Relaxed structures from a DFT study of SnO2 (P42/mnm) with Ce on 6.25% of the Sn sites (1.7×10²¹ cm⁻³); periodic array of neutral dopants, at the undoped r2SCAN lattice

They can include metastable forms, forms that only their symmetry keeps from distorting, and reference structures, such as a clean host or a free molecule. Many lattices were held, and may come from another functional.

A doped cell (CeSn15O32), relaxed in r2SCAN on the undoped crystal's lattice:
{"group": "Fmmm", "cell": {"a": 12.804, "b": 13.461, "c": 13.461}, "sites": [["Ce", "4a", 0, 0, 0], ["O", "8i", 0, 0, 0.1621], ["O", "8i", 0, 0, 0.3505], ["O", "16j", 0.25, 0.25, 0.0981], ["O", "16m", 0, 0.2453, 0.0966], ["O", "16n", 0.2485, 0, 0.1528], ["O", "16o", 0.1232, 0.0976, 0.5], ["O", "16o", 0.1361, 0.1008, 0], ["O", "32p", 0.1249, 0.1529, 0.2523], ["Sn", "4b", 0, 0, 0.5], ["Sn", "8c", 0, 0.25, 0.25], ["Sn", "8f", 0.25, 0.25, 0.25], ["Sn", "8g", 0.2461, 0, 0.5], ["Sn", "16n", 0.1258, 0, 0.2544], ["Sn", "16o", 0.1262, 0.2489, 0.5]]}
